Relaxed structures: PbTe3

In PbTe3, one Te atom in 24 (next to 6 Te) was replaced by P, Cl or Se. All runs used one cell of 32 atoms, in which the atoms and the lattice relaxed.

P substituting for Te (next to 6 Te) in PbTe3 (P4/nmm), 1 in 24, relaxed in r2SCAN (doubtful: the k-mesh, or the interpolation on it, may be too coarse):
{"group": "I4mm", "cell": {"a": 9.149, "c": 25.588}, "sites": [["P", "2a", 0, 0, 0.675], ["Pb", "2a", 0, 0, 0.4335], ["Pb", "2a", 0, 0, 0.9327], ["Pb", "4b", 0, 0.5, 0.4383], ["Pb", "8c", 0.2492, 0.2492, 0.8121], ["Te", "2a", 0, 0, 0.0731], ["Te", "2a", 0, 0, 0.1814], ["Te", "2a", 0, 0, 0.3144], ["Te", "2a", 0, 0, 0.5733], ["Te", "2a", 0, 0, 0.8143], ["Te", "4b", 0, 0.5, 0.0665], ["Te", "4b", 0, 0.5, 0.1857], ["Te", "4b", 0, 0.5, 0.3167], ["Te", "8c", 0.23, 0.23, 0.6836], ["Te", "8c", 0.2481, 0.2481, 0.5665], ["Te", "8c", 0.2499, 0.2499, 0.9348]]}

P substituting for Te (next to 6 Te) in PbTe3 (P4/nmm), 1 in 24, relaxed in PBEsol:
{"group": "I4mm", "cell": {"a": 9.004, "c": 25.063}, "sites": [["P", "2a", 0, 0, 0.4355], ["Pb", "2a", 0, 0, 0.1871], ["Pb", "2a", 0, 0, 0.6823], ["Pb", "4b", 0, 0.5, 0.1876], ["Pb", "8c", 0.2499, 0.2499, 0.5625], ["Te", "2a", 0, 0, 0.0604], ["Te", "2a", 0, 0, 0.3195], ["Te", "2a", 0, 0, 0.5561], ["Te", "2a", 0, 0, 0.8179], ["Te", "2a", 0, 0, 0.9317], ["Te", "4b", 0, 0.5, 0.0626], ["Te", "4b", 0, 0.5, 0.314], ["Te", "4b", 0, 0.5, 0.4368], ["Te", "8c", 0.2282, 0.2282, 0.4363], ["Te", "8c", 0.2449, 0.2449, 0.3152], ["Te", "8c", 0.2492, 0.2492, 0.6879]]}

Cl substituting for Te (next to 6 Te) in PbTe3 (P4/nmm), 1 in 24, relaxed in r2SCAN:
{"group": "I4mm", "cell": {"a": 9.108, "c": 25.791}, "sites": [["Cl", "2a", 0, 0, 0.5606], ["Pb", "2a", 0, 0, 0.3111], ["Pb", "2a", 0, 0, 0.8125], ["Pb", "4b", 0, 0.5, 0.3134], ["Pb", "8c", 0.248, 0.248, 0.438], ["Te", "2a", 0, 0, 0.0653], ["Te", "2a", 0, 0, 0.1835], ["Te", "2a", 0, 0, 0.428], ["Te", "2a", 0, 0, 0.6899], ["Te", "2a", 0, 0, 0.9391], ["Te", "4b", 0, 0.5, 0.0643], ["Te", "4b", 0, 0.5, 0.1847], ["Te", "4b", 0, 0.5, 0.4348], ["Te", "8c", 0.2426, 0.2426, 0.0653], ["Te", "8c", 0.2458, 0.2458, 0.6854], ["Te", "8c", 0.2494, 0.2494, 0.8152]]}

Cl substituting for Te (next to 6 Te) in PbTe3 (P4/nmm), 1 in 24, relaxed in PBEsol:
{"group": "I4mm", "cell": {"a": 8.981, "c": 25.404}, "sites": [["Cl", "2a", 0, 0, 0.4372], ["Pb", "2a", 0, 0, 0.1878], ["Pb", "2a", 0, 0, 0.688], ["Pb", "4b", 0, 0.5, 0.1864], ["Pb", "8c", 0.2483, 0.2483, 0.562], ["Te", "2a", 0, 0, 0.0614], ["Te", "2a", 0, 0, 0.3102], ["Te", "2a", 0, 0, 0.5689], ["Te", "2a", 0, 0, 0.8151], ["Te", "2a", 0, 0, 0.9371], ["Te", "4b", 0, 0.5, 0.0627], ["Te", "4b", 0, 0.5, 0.3141], ["Te", "4b", 0, 0.5, 0.4369], ["Te", "8c", 0.2435, 0.2435, 0.9364], ["Te", "8c", 0.2478, 0.2478, 0.3136], ["Te", "8c", 0.2495, 0.2495, 0.1865]]}

Se substituting for Te (next to 6 Te) in PbTe3 (P4/nmm), 1 in 24, relaxed in r2SCAN (doubtful: the k-mesh, or the interpolation on it, may be too coarse):
{"group": "I4mm", "cell": {"a": 9.111, "c": 25.84}, "sites": [["Pb", "2a", 0, 0, 0.1837], ["Pb", "2a", 0, 0, 0.6909], ["Pb", "4b", 0, 0.5, 0.1866], ["Pb", "8c", 0.2488, 0.2488, 0.5623], ["Se", "2a", 0, 0, 0.4389], ["Te", "2a", 0, 0, 0.0606], ["Te", "2a", 0, 0, 0.3092], ["Te", "2a", 0, 0, 0.5756], ["Te", "2a", 0, 0, 0.824], ["Te", "2a", 0, 0, 0.9299], ["Te", "4b", 0, 0.5, 0.064], ["Te", "4b", 0, 0.5, 0.3139], ["Te", "4b", 0, 0.5, 0.4359], ["Te", "8c", 0.2301, 0.2301, 0.4351], ["Te", "8c", 0.2399, 0.2399, 0.3142], ["Te", "8c", 0.25, 0.25, 0.6849]]}

Se substituting for Te (next to 6 Te) in PbTe3 (P4/nmm), 1 in 24, relaxed in PBEsol:
{"group": "I4mm", "cell": {"a": 8.988, "c": 25.327}, "sites": [["Pb", "2a", 0, 0, 0.4357], ["Pb", "2a", 0, 0, 0.9408], ["Pb", "4b", 0, 0.5, 0.4363], ["Pb", "8c", 0.2487, 0.2487, 0.8123], ["Se", "2a", 0, 0, 0.6888], ["Te", "2a", 0, 0, 0.0706], ["Te", "2a", 0, 0, 0.1834], ["Te", "2a", 0, 0, 0.3086], ["Te", "2a", 0, 0, 0.5601], ["Te", "2a", 0, 0, 0.8222], ["Te", "4b", 0, 0.5, 0.0631], ["Te", "4b", 0, 0.5, 0.186], ["Te", "4b", 0, 0.5, 0.3115], ["Te", "8c", 0.2344, 0.2344, 0.6859], ["Te", "8c", 0.2443, 0.2443, 0.5639], ["Te", "8c", 0.2497, 0.2497, 0.9368]]}
